Relaxed structures: BaFeRhP2

In BaFeRhP2, every Fe atom was replaced by Ni or Ru. Each began in the structure of BaFeRhP2, and the atoms and the lattice relaxed within its symmetry.

BaFeRhP2 (I-4m2), relaxed in rVV10 (VASP):
{"group": "I-4m2", "cell": {"a": 3.926, "c": 12.605}, "sites": [["Ba", "2a", 0, 0, 0], ["Fe", "2c", 0, 0.5, 0.25], ["P", "4e", 0, 0, 0.346], ["Rh", "2d", 0, 0.5, 0.75]]}

BaFeRhP2 (I-4m2), relaxed in MS-PBEl (VASP):
{"group": "I-4m2", "cell": {"a": 3.879, "c": 12.576}, "sites": [["Ba", "2a", 0, 0, 0], ["Fe", "2c", 0, 0.5, 0.25], ["P", "4e", 0, 0, 0.3443], ["Rh", "2d", 0, 0.5, 0.75]]}

BaFeRhP2 (I-4m2), relaxed in TPSS (VASP):
{"group": "I-4m2", "cell": {"a": 3.873, "c": 12.492}, "sites": [["Ba", "2a", 0, 0, 0], ["Fe", "2c", 0, 0.5, 0.25], ["P", "4e", 0, 0, 0.3461], ["Rh", "2d", 0, 0.5, 0.75]]}

BaNiRhP2 (I-4m2), relaxed in PBEsol (our DFT code):
{"group": "I-4m2", "cell": {"a": 3.881, "c": 12.282}, "sites": [["Ba", "2a", 0, 0, 0], ["Ni", "2c", 0, 0.5, 0.25], ["P", "4e", 0, 0, 0.3488], ["Rh", "2d", 0, 0.5, 0.75]]}

BaNiRhP2 (I-4m2), relaxed in HSE06 (our DFT code):
{"group": "I-4m2", "cell": {"a": 3.972, "c": 12.159}, "sites": [["Ba", "2a", 0, 0, 0], ["Ni", "2c", 0, 0.5, 0.25], ["P", "4e", 0, 0, 0.3424], ["Rh", "2d", 0, 0.5, 0.75]]}

BaRuRhP2 (I-4m2), relaxed in rVV10 (VASP):
{"group": "I-4m2", "cell": {"a": 4.034, "c": 12.576}, "sites": [["Ba", "2a", 0, 0, 0], ["P", "4e", 0, 0, 0.3481], ["Rh", "2d", 0, 0.5, 0.75], ["Ru", "2c", 0, 0.5, 0.25]]}

BaRuRhP2 (I-4m2), relaxed in MS-PBEl (VASP):
{"group": "I-4m2", "cell": {"a": 3.979, "c": 12.611}, "sites": [["Ba", "2a", 0, 0, 0], ["P", "4e", 0, 0, 0.346], ["Rh", "2d", 0, 0.5, 0.75], ["Ru", "2c", 0, 0.5, 0.25]]}

BaRuRhP2 (I-4m2), relaxed in TPSS (VASP):
{"group": "I-4m2", "cell": {"a": 3.978, "c": 12.484}, "sites": [["Ba", "2a", 0, 0, 0], ["P", "4e", 0, 0, 0.3481], ["Rh", "2d", 0, 0.5, 0.75], ["Ru", "2c", 0, 0.5, 0.25]]}
